Relaxed structures: In3Ga3P5As

In In3Ga3P5As, a fraction x of the Ga atoms was replaced by Al. Every composition used one cell of 24 atoms with 6 of these sites, and the atoms and the lattice relaxed.

In3Ga3P5As (P1), relaxed in PBE (VASP):
24
Lattice="-6.7633 2.0345 0.009 -0.0004 8.1368 -0.0002 -1.8304 -2.0338 -10.4532" pbc="T T T"
P -2.373 0 -9.268
P -2.374 4.069 -9.268
In -4.849 0.001 -8.634
In -4.849 4.069 -8.634
P -5.469 2.036 -7.246
P -5.469 6.104 -7.246
In -1.253 -0.001 -6.914
In -1.253 4.068 -6.914
P -1.941 2.034 -5.492
P -1.942 6.102 -5.492
Ga -4.331 2.036 -5.176
Ga -4.331 6.104 -5.176
P -4.994 4.07 -4.042
P -4.994 8.138 -4.042
Ga -7.338 4.067 -3.479
Ga -7.338 8.136 -3.479
P -1.099 -0.001 -2.24
P -1.099 4.067 -2.24
In -3.649 4.069 -1.867
In -3.65 8.137 -1.867
As -4.386 2.035 -0.415
As -4.387 6.104 -0.415
Ga -0.054 4.068 -0.064
Ga -0.054 8.136 -0.064

In3Al2GaP5As (P1), relaxed in PBE (VASP):
24
Lattice="-6.7579 2.034 0.0065 0 8.1357 -0.0001 -1.833 -2.0338 -10.4322" pbc="T T T"
P -2.37 0 -9.257
P -2.37 4.068 -9.257
In -4.851 0.001 -8.623
In -4.851 4.069 -8.623
P -5.463 2.035 -7.228
P -5.463 6.103 -7.228
In -1.254 -0.001 -6.898
In -1.254 4.067 -6.898
P -1.946 2.034 -5.476
P -1.946 6.102 -5.476
Al -4.327 2.034 -5.164
Al -4.327 6.102 -5.164
P -4.988 4.068 -4.053
P -4.988 8.136 -4.053
Ga -7.33 4.067 -3.472
Ga -7.33 8.134 -3.472
P -1.094 -0.001 -2.227
P -1.094 4.067 -2.227
In -3.646 4.069 -1.868
In -3.646 8.137 -1.868
As -4.396 2.035 -0.419
As -4.396 6.103 -0.419
Al -0.059 4.068 -0.053
Al -0.059 8.136 -0.053

In3Al3P5As (P1), relaxed in PBE (VASP):
24
Lattice="-6.7541 2.0335 0.0048 0.0001 8.134 0 -1.8346 -2.0335 -10.4246" pbc="T T T"
P -2.368 0 -9.247
P -2.368 4.067 -9.247
In -4.85 0.001 -8.618
In -4.85 4.068 -8.618
P -5.462 2.034 -7.224
P -5.462 6.101 -7.224
In -1.255 -0.001 -6.888
In -1.255 4.066 -6.888
P -1.945 2.033 -5.461
P -1.945 6.1 -5.461
Al -4.327 2.033 -5.161
Al -4.327 6.1 -5.161
P -4.998 4.067 -4.052
P -4.998 8.134 -4.052
Al -7.331 4.066 -3.468
Al -7.331 8.133 -3.468
P -1.084 -0.001 -2.235
P -1.084 4.066 -2.235
In -3.642 4.068 -1.873
In -3.642 8.135 -1.873
As -4.391 2.035 -0.423
As -4.391 6.102 -0.423
Al -0.059 4.067 -0.055
Al -0.059 8.134 -0.055
